Be4IBr6Cl (Pm)

This crystal was built from BeCl2 (Ibam) by replacing 75% of the Cl by Br in an ordered pattern, then making a 1 + 1 superlattice of Cl and I (100) planes (on the ordered crystal's own axes).

Structure relaxed by r2SCAN+D3(BJ) in the program VASP. Also run on that structure: the hybrid HSE06@PBE (GPAW). Relaxed separately: rev-vdW-DF2 (VASP).

Computing times, on virtual CPUs of a shared Intel Xeon server
Method | k-points | One run
r2SCAN+D3(BJ) (VASP) | 5×5×3 | not given
r2SCAN+D3(BJ) (GPAW) | 5×5×3 | 3.2 min on 8 CPUs
rev-vdW-DF2 (VASP) | 5×5×3 | not given
TASK (GPAW) | 5×5×3 | 4.5 min on 6 CPUs
HSE06@PBE (GPAW) | 3×3×2 | 2.3 min on 2 CPUs
One run is the wall time to compute the 12-atom cell from scratch, at fixed geometry with those k-points, plus any analysis of its bands, orbitals and charges, which differs between methods.

Spin-orbit coupling is left out of the properties listed below, though the crystal holds I. The formation energy's elemental references include the Br2 molecule and the I2 molecule.

data_Be4IBr6Cl
_symmetry_space_group_name_H-M 'Pm'
_symmetry_Int_Tables_number 6
_cell_length_a 5.591
_cell_length_b 5.537
_cell_length_c 10.514
_cell_angle_alpha 90
_cell_angle_beta 90.16
_cell_angle_gamma 90
loop_
_atom_site_label
_atom_site_fract_x
_atom_site_fract_y
_atom_site_fract_z
Be1 0.9928 0.2458 0.0101
Be2 0.5064 0.2458 0.4904
Br1 0.2878 0 0.606
Br2 0.7863 0.5 0.1244
I1 0.2359 0.5 0.8767
Cl1 0.6959 0 0.3888
Br3 0.7271 0.5 0.6001
Br4 0.204 0 0.1282
Br5 0.77 0 0.8982
Br6 0.2945 0.5 0.3765

At 0 K, the machine-learned potential PET-OMat-S+D3(BJ) finds no imaginary vibration in a supercell of 48 atoms.

Property | r2SCAN+D3(BJ) | HSE06@PBE | rev-vdW-DF2
Band gap (eV) | 5.45 | 5.96 | 4.76
Formation energy (eV/atom) | −1.298 | n/a | −1.239
Volume per atom (Å³) | 27.12 | n/a | 26.69
Harmonic-mean electron mass (m_e) | 0.549 | n/a | 0.474

In r2SCAN+D3(BJ) the gap is nearly direct in this ordered cell; the valence edge is mainly I p and Br p. Local-orbital LDA in the program GPAW disagrees on the harmonic-mean electron mass, giving 0.291 m_e.